Relaxed structures: Pd2Au2AgCu2

One point defect at a time was put into Pd2Au2AgCu2: Pd vacancy; Au vacancy. The perfect cell has 28 atoms. Its lattice was held, and the atoms relaxed.

Pd2Au2AgCu2 (C2/m), relaxed in PBEsol:
{"group": "C2/m", "cell": {"a": 8.782, "b": 3.959, "c": 5.93, "beta": 95.57}, "sites": [["Ag", "2a", 0, 0, 0], ["Au", "4i", 0.0848, 0.5, 0.7041], ["Cu", "4i", 0.1369, 0, 0.4294], ["Pd", "4i", 0.2085, 0.5, 0.1588]]}

A neutral Pd vacancy in Pd2Au2AgCu2 (C2/m), 28-atom cell, relaxed in r2SCAN:
27
Lattice="-0.5496 4.0014 5.9293 -0.5496 -4.0014 5.9293 8.8717 0 0.0033" pbc="T T T"
Pd 6.192 0 0.96
Au 3.516 0 1.747
Cu 0.982 0 2.536
Cu 2.925 -1.991 3.376
Cu 7.379 0 3.399
Cu 2.925 1.991 3.376
Au 0.441 -1.938 4.193
Au 4.779 0 4.161
Au 0.441 1.938 4.193
Pd 6.573 -1.985 4.971
Pd 6.573 1.985 4.971
Ag 3.845 -1.962 5.902
Ag -0.506 0 5.944
Ag 3.845 1.962 5.902
Pd 1.199 -2.009 6.898
Pd 5.631 0 6.866
Pd 1.199 2.009 6.898
Au 7.396 -1.994 7.713
Au 2.941 0 7.668
Au 7.396 1.994 7.713
Cu 4.849 -1.991 8.472
Cu 0.422 0 8.504
Cu 4.849 1.991 8.472
Cu 6.762 0 9.308
Au 4.25 0 10.118
Pd 1.57 0 10.91
Ag 7.766 0 11.836

A neutral Pd vacancy in Pd2Au2AgCu2 (C2/m), 28-atom cell, relaxed in PBEsol:
27
Lattice="-0.561 3.959 5.9031 -0.561 -3.959 5.9031 8.7818 0 -0.0221" pbc="T T T"
Pd 6.135 0 0.921
Au 3.492 0 1.721
Cu 0.976 0 2.528
Cu 2.875 -1.967 3.354
Cu 7.282 0 3.361
Cu 2.875 1.967 3.354
Au 4.701 0 4.137
Au 0.404 -1.922 4.179
Au 0.404 1.922 4.179
Pd 6.481 -1.964 4.943
Pd 6.481 1.964 4.943
Ag 3.79 -1.943 5.864
Ag -0.519 0 5.917
Ag 3.79 1.943 5.864
Pd 1.178 -1.987 6.85
Pd 5.563 0 6.811
Pd 1.178 1.987 6.85
Au 7.314 -1.973 7.648
Au 2.904 0 7.617
Au 7.314 1.973 7.648
Cu 4.781 -1.974 8.417
Cu 4.781 1.974 8.417
Cu 0.4 0 8.458
Cu 6.671 0 9.252
Au 4.166 0 10.059
Pd 1.516 0 10.863
Ag 7.656 0 11.763

A neutral Au vacancy in Pd2Au2AgCu2 (C2/m), 28-atom cell, relaxed in r2SCAN:
27
Lattice="-0.5496 4.0014 5.9293 -0.5496 -4.0014 5.9293 8.8717 0 0.0033" pbc="T T T"
Pd 6.113 0 1.057
Cu 1.112 0 2.561
Cu 2.936 -1.934 3.353
Cu 7.359 0 3.398
Cu 2.936 1.934 3.353
Au 4.734 0 3.934
Au 0.387 -1.99 4.167
Au 0.387 1.99 4.167
Pd 6.533 -1.981 4.972
Pd 2.165 0 5.005
Pd 6.533 1.981 4.972
Ag -0.521 0 5.939
Ag 3.856 -2.032 5.981
Ag 3.856 2.032 5.981
Pd 5.63 0 6.802
Pd 1.234 -2.05 6.914
Pd 1.234 2.05 6.914
Au 7.401 -2 7.682
Au 2.962 0 7.722
Au 7.401 2 7.682
Cu 4.881 -1.915 8.476
Cu 0.432 0 8.483
Cu 4.881 1.915 8.476
Cu 6.761 0 9.292
Au 4.234 0 10.174
Pd 1.563 0 10.925
Ag 7.745 0 11.859

A neutral Au vacancy in Pd2Au2AgCu2 (C2/m), 28-atom cell, relaxed in PBEsol:
27
Lattice="-0.561 3.959 5.9031 -0.561 -3.959 5.9031 8.7818 0 -0.0221" pbc="T T T"
Pd 6.062 0 1.011
Cu 1.083 0 2.544
Cu 2.89 -1.92 3.333
Cu 2.89 1.92 3.333
Cu 7.268 0 3.36
Au 4.669 0 3.934
Au 0.357 -1.97 4.155
Au 0.357 1.97 4.155
Pd 6.446 -1.963 4.941
Pd 6.446 1.963 4.941
Pd 2.117 0 4.985
Ag 3.804 -2.01 5.936
Ag -0.534 0 5.913
Ag 3.804 2.01 5.936
Pd 5.561 0 6.752
Pd 1.211 -2.028 6.864
Pd 1.211 2.028 6.864
Au 7.319 -1.98 7.62
Au 7.319 1.98 7.62
Au 2.922 0 7.664
Cu 4.811 -1.907 8.42
Cu 0.41 0 8.441
Cu 4.811 1.907 8.42
Cu 6.667 0 9.232
Au 4.15 0 10.107
Pd 1.512 0 10.88
Ag 7.635 0 11.782
